Relaxed structures: In2GaAs3

In In2GaAs3, every As atom was replaced by N or P. Each began in the structure of In2GaAs3, and the atoms and the lattice relaxed within its symmetry.

In2GaAs3 (P3m1), relaxed in rSCAN (VASP):
{"group": "P3m1", "cell": {"a": 4.221, "c": 10.346}, "sites": [["As", "1a", 0, 0, 0.3209], ["As", "1b", "1/3", "2/3", 0.0121], ["As", "1c", "2/3", "1/3", 0.6657], ["Ga", "1a", 0, 0, 0.0834], ["In", "1b", "1/3", "2/3", 0.7563], ["In", "1c", "2/3", "1/3", 0.4116]]}

In2GaAs3 (P3m1), relaxed in PBEsol (CP2K):
{"group": "P3m1", "cell": {"a": 4.238, "c": 10.405}, "sites": [["As", "1a", 0, 0, 0.3207], ["As", "1b", "1/3", "2/3", 0.0121], ["As", "1c", "2/3", "1/3", 0.6654], ["Ga", "1a", 0, 0, 0.0836], ["In", "1b", "1/3", "2/3", 0.7569], ["In", "1c", "2/3", "1/3", 0.4113]]}

In2GaN3 (P3m1), relaxed in rSCAN (VASP):
{"group": "P3m1", "cell": {"a": 3.417, "c": 8.421}, "sites": [["Ga", "1a", 0, 0, 0.0869], ["In", "1b", "1/3", "2/3", 0.7589], ["In", "1c", "2/3", "1/3", 0.4085], ["N", "1a", 0, 0, 0.315], ["N", "1b", "1/3", "2/3", 0.0173], ["N", "1c", "2/3", "1/3", 0.6634]]}

In2GaN3 (P3m1), relaxed in PBEsol (CP2K):
{"group": "P3m1", "cell": {"a": 3.432, "c": 8.462}, "sites": [["Ga", "1a", 0, 0, 0.0856], ["In", "1b", "1/3", "2/3", 0.7595], ["In", "1c", "2/3", "1/3", 0.4089], ["N", "1a", 0, 0, 0.3145], ["N", "1b", "1/3", "2/3", 0.0177], ["N", "1c", "2/3", "1/3", 0.6638]]}

In2GaP3 (P3m1), relaxed in rSCAN (VASP):
{"group": "P3m1", "cell": {"a": 4.065, "c": 9.989}, "sites": [["Ga", "1a", 0, 0, 0.0843], ["In", "1b", "1/3", "2/3", 0.7567], ["In", "1c", "2/3", "1/3", 0.4112], ["P", "1a", 0, 0, 0.32], ["P", "1b", "1/3", "2/3", 0.0125], ["P", "1c", "2/3", "1/3", 0.6652]]}

In2GaP3 (P3m1), relaxed in PBEsol (CP2K):
{"group": "P3m1", "cell": {"a": 4.074, "c": 10.008}, "sites": [["Ga", "1a", 0, 0, 0.0842], ["In", "1b", "1/3", "2/3", 0.757], ["In", "1c", "2/3", "1/3", 0.4108], ["P", "1a", 0, 0, 0.3199], ["P", "1b", "1/3", "2/3", 0.0129], ["P", "1c", "2/3", "1/3", 0.6651]]}

In2GaP3 (P3m1), held on the lattice of In2GaAs3, relaxed in rSCAN (VASP):
{"group": "P3m1", "cell": {"a": 4.22, "c": 10.347}, "sites": [["Ga", "1a", 0, 0, 0.0843], ["In", "1b", "1/3", "2/3", 0.7555], ["In", "1c", "2/3", "1/3", 0.4111], ["P", "1a", 0, 0, 0.3211], ["P", "1b", "1/3", "2/3", 0.0116], ["P", "1c", "2/3", "1/3", 0.6664]]}

In2GaP3 (P3m1), held on the lattice of In2GaAs3, relaxed in PBEsol (CP2K):
{"group": "P3m1", "cell": {"a": 4.238, "c": 10.406}, "sites": [["Ga", "1a", 0, 0, 0.0858], ["In", "1b", "1/3", "2/3", 0.7558], ["In", "1c", "2/3", "1/3", 0.4105], ["P", "1a", 0, 0, 0.3211], ["P", "1b", "1/3", "2/3", 0.0116], ["P", "1c", "2/3", "1/3", 0.6653]]}
